Crystal record: TaZrCN (R-3m)

This crystal was modelled from TaNbCN (R-3m; itself made from NbN by substitution) by replacing Nb by Zr.

VASP relaxed the cell in r2SCAN, with PBE PAW potentials (C, N, Zr_sv, Ta_pv), a 520 eV cutoff, Gaussian smearing of 0.1 eV. A copy was also relaxed with PBEsol (VASP) and the machine-learned potential SevenNet-0.

Computing times, on virtual CPUs of a shared Intel Xeon server
Method | k-points | One run
r2SCAN (VASP) | 13×13×13 | 3.7 min on 4 CPUs
PBEsol (VASP) | 13×13×13 | 2.9 min on 2 CPUs
TPSS (VASP) | 13×13×13 | 5.6 min on 4 CPUs
SevenNet-0 | n/a | under 1 s on 1 CPU
One run is the wall time to compute the 8-atom cell from scratch, at fixed geometry with those k-points, plus any analysis of its bands, orbitals and charges, which differs between methods.

The formation energy's elemental references include diamond-cubic C. The density of states is a broadened average over interpolated bands, and can be 20% or more from the value at the Fermi level itself.

The crystal is trigonal (R-3m). Its primitive cell in extended XYZ format, in Å:
8
Lattice="0 3.2045 0 0 1.6022 -2.7752 -10.5348 0 -1.8501" pbc="T T T"
C -2.758 3.204 -1.85
C -7.777 1.602 -2.775
N 0 0 0
N -5.267 1.602 -0.925
Zr -1.395 1.602 -0.925
Zr -9.139 3.204 -3.7
Ta -3.929 1.602 -2.775
Ta -6.606 3.204 -1.85

Formation energy (eV/atom): r2SCAN gives −1.260, PBEsol gives −1.217, SevenNet-0 gives −1.087
Volume per atom (Å³): r2SCAN gives 11.71, PBEsol gives 11.47, SevenNet-0 gives 11.86
Bulk modulus (GPa): SevenNet-0 gives 273
Density of states at E_F (states/eV per atom): r2SCAN gives 0.28, PBEsol gives 0.28

It has no band gap in r2SCAN, and the states at the Fermi level are mainly Ta d and Zr d.

At 0 K, SevenNet-0 finds no imaginary vibration in a supercell of 32 atoms.